Relaxed structures: NiGe

The outermost plane of Ge on both faces of a (001) film of NiGe was replaced by Al or Si. The film has 16 atoms in its cell. They relaxed, at the in-plane lattice that an earlier step gave it.

A (001) film of NiGe, about 12 Å thick, relaxed in PBEsol:
16
Lattice="5.3225 0 0 0 3.4287 0 0 0 23.4817" pbc="T T F"
Ge 3.666 0.857 6.6
Ni 5.184 2.572 7.218
Ni 2.628 2.572 7.808
Ge 1.028 0.857 8.281
Ge 4.291 2.572 9.417
Ni 2.68 0.857 9.961
Ni 0.04 0.857 10.648
Ge 1.651 2.572 11.237
Ge 3.671 0.857 12.244
Ni 5.282 2.572 12.833
Ni 2.642 2.572 13.52
Ge 1.031 0.857 14.064
Ge 4.295 2.572 15.201
Ni 2.694 0.857 15.673
Ni 0.138 0.857 16.263
Ge 1.657 2.572 16.881

A (001) film of NiGe, about 12 Å thick, with Al for the outermost Ge, relaxed in PBEsol:
16
Lattice="5.3225 0 0 0 3.4287 0 0 0 23.2815" pbc="T T F"
Al 3.638 0.857 6.682
Ni 5.198 2.572 7.125
Ni 2.555 2.572 7.787
Ge 1.013 0.857 8.166
Ge 4.277 2.572 9.323
Ni 2.673 0.857 9.861
Ni 0.033 0.857 10.538
Ge 1.651 2.572 11.141
Ge 3.672 0.857 12.141
Ni 5.29 2.572 12.744
Ni 2.65 2.572 13.42
Ge 1.045 0.857 13.958
Ge 4.309 2.572 15.116
Ni 2.768 0.857 15.495
Ni 0.125 0.857 16.157
Al 1.685 2.572 16.6

A (001) film of NiGe, about 12 Å thick, with Si for the outermost Ge, relaxed in PBEsol:
16
Lattice="5.3225 0 0 0 3.4287 0 0 0 23.2815" pbc="T T F"
Si 3.673 0.857 6.826
Ni 5.106 2.572 7.113
Ni 2.601 2.572 7.728
Ge 0.984 0.857 8.189
Ge 4.282 2.572 9.371
Ni 2.667 0.857 9.845
Ni 0.045 0.857 10.557
Ge 1.657 2.572 11.138
Ge 3.666 0.857 12.143
Ni 5.278 2.572 12.725
Ni 2.655 2.572 13.436
Ge 1.04 0.857 13.911
Ge 4.338 2.572 15.093
Ni 2.721 0.857 15.554
Ni 0.217 0.857 16.169
Si 1.649 2.572 16.456
